Relaxed structures: SrLu2Se4

In SrLu2Se4, every Lu atom was replaced by Sc, Y or La. Each began in the structure of SrLu2Se4, and the atoms and the lattice relaxed within its symmetry.

SrSc2Se4 (Fd-3m), relaxed in PBEsol:
{"group": "Fd-3m", "origin": 2, "cell": {"a": 11.633}, "sites": [["Sc", "16d", 0, 0, 0.5], ["Se", "32e", 0.0175, 0.0175, 0.7325], ["Sr", "8a", 0.125, 0.125, 0.125]]}

SrY2Se4 (Fd-3m), relaxed in PBEsol:
{"group": "Fd-3m", "origin": 2, "cell": {"a": 12.061}, "sites": [["Se", "32e", 0.0143, 0.0143, 0.7357], ["Sr", "8a", 0.125, 0.125, 0.125], ["Y", "16d", 0, 0, 0.5]]}

SrLa2Se4 (Fd-3m), relaxed in PBEsol:
{"group": "Fd-3m", "origin": 2, "cell": {"a": 12.503}, "sites": [["La", "16d", 0, 0, 0.5], ["Se", "32e", 0.012, 0.012, 0.738], ["Sr", "8a", 0.125, 0.125, 0.125]]}

SrSc2Se4 (Fd-3m), held on the lattice of SrLu2Se4, relaxed in r2SCAN:
{"group": "Fd-3m", "origin": 2, "cell": {"a": 12.014}, "sites": [["Sc", "16d", 0, 0, 0.5], ["Se", "32e", 0.0181, 0.0181, 0.7319], ["Sr", "8a", 0.125, 0.125, 0.125]]}

SrSc2Se4 (Fd-3m), held on the lattice of SrLu2Se4, relaxed in PBEsol:
{"group": "Fd-3m", "origin": 2, "cell": {"a": 11.905}, "sites": [["Sc", "16d", 0, 0, 0.5], ["Se", "32e", 0.0183, 0.0183, 0.7317], ["Sr", "8a", 0.125, 0.125, 0.125]]}
